Relaxed structures: NiO2

In NiO2, every Ni atom was replaced by Pd or Pt. Each began in the structure of NiO2, and the atoms and the lattice relaxed within its symmetry.

NiO2 (R-3m), relaxed in optPBE-vdW (VASP):
{"group": "R-3m", "cell": {"a": 2.833, "c": 13.427}, "sites": [["Ni", "3a", 0, 0, 0], ["O", "6c", 0, 0, 0.2625]]}

NiO2 (R-3m), relaxed in LDA+U (Quantum ESPRESSO):
{"group": "R-3m", "cell": {"a": 2.761, "c": 12.896}, "sites": [["Ni", "3a", 0, 0, 0], ["O", "6c", 0, 0, 0.2611]]}

NiO2 (R-3m), relaxed in r2SCAN+rVV10 (VASP):
{"group": "R-3m", "cell": {"a": 2.779, "c": 13.06}, "sites": [["Ni", "3a", 0, 0, 0], ["O", "6c", 0, 0, 0.2611]]}

PdO2 (R-3m), relaxed in rVV10 (our DFT code):
{"group": "R-3m", "cell": {"a": 3.118, "c": 12.788}, "sites": [["O", "6c", 0, 0, 0.2566], ["Pd", "3a", 0, 0, 0]]}

PdO2 (R-3m), relaxed in r2SCAN+D3(BJ) (our DFT code):
{"group": "R-3m", "cell": {"a": 3.049, "c": 12.865}, "sites": [["O", "6c", 0, 0, 0.2581], ["Pd", "3a", 0, 0, 0]]}

PdO2 (R-3m), relaxed in optPBE-vdW (VASP):
{"group": "R-3m", "cell": {"a": 3.1, "c": 13.204}, "sites": [["O", "6c", 0, 0, 0.259], ["Pd", "3a", 0, 0, 0]]}

PdO2 (R-3m), relaxed in LDA+U (Quantum ESPRESSO):
{"group": "R-3m", "cell": {"a": 3.045, "c": 12.454}, "sites": [["O", "6c", 0, 0, 0.2569], ["Pd", "3a", 0, 0, 0]]}

PdO2 (R-3m), relaxed in r2SCAN+rVV10 (VASP):
{"group": "R-3m", "cell": {"a": 3.055, "c": 12.688}, "sites": [["O", "6c", 0, 0, 0.257], ["Pd", "3a", 0, 0, 0]]}

PtO2 (R-3m), relaxed in HSE06+D3 (VASP) (doubtful: two programs disagree under rVV10):
{"group": "R-3m", "cell": {"a": 3.097, "c": 12.979}, "sites": [["O", "6c", 0, 0, 0.262], ["Pt", "3a", 0, 0, 0]]}

PtO2 (R-3m), relaxed in rVV10 (our DFT code) (doubtful: two programs disagree under rVV10):
{"group": "R-3m", "cell": {"a": 3.185, "c": 12.713}, "sites": [["O", "6c", 0, 0, 0.2587], ["Pt", "3a", 0, 0, 0]]}

PtO2 (R-3m), relaxed in r2SCAN+D3(BJ) (our DFT code) (doubtful: two programs disagree under rVV10):
{"group": "R-3m", "cell": {"a": 3.116, "c": 12.761}, "sites": [["O", "6c", 0, 0, 0.26], ["Pt", "3a", 0, 0, 0]]}

PtO2 (R-3m), relaxed in optPBE-vdW (VASP):
{"group": "R-3m", "cell": {"a": 3.169, "c": 13.103}, "sites": [["O", "6c", 0, 0, 0.2607], ["Pt", "3a", 0, 0, 0]]}

PtO2 (R-3m), relaxed in r2SCAN+rVV10 (VASP):
{"group": "R-3m", "cell": {"a": 3.128, "c": 12.618}, "sites": [["O", "6c", 0, 0, 0.2589], ["Pt", "3a", 0, 0, 0]]}

PtO2 (R-3m), relaxed in LDA+U (SIESTA):
{"group": "R-3m", "cell": {"a": 3.109, "c": 12.096}, "sites": [["O", "6c", 0, 0, 0.257], ["Pt", "3a", 0, 0, 0]]}

PdO2 (R-3m), held on the lattice of NiO2, relaxed in HSE06+D3 (VASP):
{"group": "R-3m", "cell": {"a": 2.761, "c": 13.725}, "sites": [["O", "6c", 0, 0, 0.2523], ["Pd", "3a", 0, 0, 0]]}

PdO2 (R-3m), held on the lattice of NiO2, relaxed in rVV10 (our DFT code):
{"group": "R-3m", "cell": {"a": 2.841, "c": 13.078}, "sites": [["O", "6c", 0, 0, 0.2467], ["Pd", "3a", 0, 0, 0]]}

PdO2 (R-3m), held on the lattice of NiO2, relaxed in r2SCAN+D3(BJ) (our DFT code):
{"group": "R-3m", "cell": {"a": 2.773, "c": 13.272}, "sites": [["O", "6c", 0, 0, 0.2483], ["Pd", "3a", 0, 0, 0]]}

PdO2 (R-3m), held on the lattice of NiO2, relaxed in optPBE-vdW (VASP):
{"group": "R-3m", "cell": {"a": 2.833, "c": 13.428}, "sites": [["O", "6c", 0, 0, 0.2489], ["Pd", "3a", 0, 0, 0]]}

PdO2 (R-3m), held on the lattice of NiO2, relaxed in r2SCAN+rVV10 (VASP):
{"group": "R-3m", "cell": {"a": 2.779, "c": 13.061}, "sites": [["O", "6c", 0, 0, 0.2468], ["Pd", "3a", 0, 0, 0]]}

PdO2 (R-3m), held on the lattice of NiO2, relaxed in LDA+U (SIESTA) (doubtful: it relaxed to a cell whose proportions differ from the given one's by over 8%):
{"group": "R-3m", "cell": {"a": 2.758, "c": 12.481}, "sites": [["O", "6c", 0, 0, 0.2437], ["Pd", "3a", 0, 0, 0]]}
